Computed properties of CoPdAu2In (P3m1)

The starting structure is that of Au3In2 (P-3m1), with 1/3 of the Au replaced by Co and 1/2 of the In replaced by Pd in one ordered arrangement.

How was it computed?
r2SCAN: meta-GGA DFT (our DFT code), gave the structure
HSE06: hybrid DFT (our DFT code), relaxed for itself
PBEsol: plane-wave DFT (our DFT code), relaxed for itself

Computing times, on virtual CPUs of a shared AMD EPYC server
Method | k-points | One run
r2SCAN (our DFT code) | 10×10×7 | 2.7 min on 1 CPU
PBEsol (our DFT code) | 10×10×7 | 92 s on 1 CPU
SCAN (VASP) | 10×10×7 | not given
mBEEF (VASP) | 10×10×7 | not given
HSE06 (our DFT code) | 8×8×6 | 2.2 min on 8 CPUs
One run is the wall time to compute the 5-atom cell from scratch, at fixed geometry with those k-points, plus any analysis of its bands, orbitals and charges, which differs between methods.

r2SCAN tends to overstate a metal's moments. HSE06 tends to make a metal's bands too wide and its moments too large, so a GGA is often nearer to measurement. Bulk CoPdAu2In was computed with parallel spins. At its relaxed geometry under PBEsol, the lower of two antiparallel starts ends about 20 meV per magnetic atom lower, so the moment, gap and stability given are not the ground state's.

Where are the atoms?
{"space_group": "P3m1 (No. 156)", "abc_angstrom": [4.31, 4.31, 5.663], "angles": [90, 90, 120], "sites": [["Co", "1c", 0.6667, 0.3333, 0.8078], ["Pd", "1a", 0, 0, 0.6601], ["In", "1b", 0.3333, 0.6667, 0.4295], ["Au", "1b", 0.3333, 0.6667, 0.9323], ["Au", "1a", 0, 0, 0.1702]]}

What does the calculation predict?
Property | Method and value
Formation energy (eV/atom) | r2SCAN gives −0.072, HSE06 gives −0.232, PBEsol gives 0.069
Spin moment per atom (μB) | r2SCAN gives 0.43, HSE06 gives 0.43, PBEsol gives 0.39
Volume per atom (Å³) | r2SCAN gives 18.22, HSE06 gives 18.46, PBEsol gives 17.55
Bulk modulus (GPa) | PBEsol gives 134

It has no band gap in r2SCAN. It has none in HSE06 either. PBEsol+DMFT in the program w2dynamics has no result, as its Monte Carlo chains stayed in different states.

What is known of its stability?
At 0 K, r2SCAN finds no imaginary vibration at the zone centre.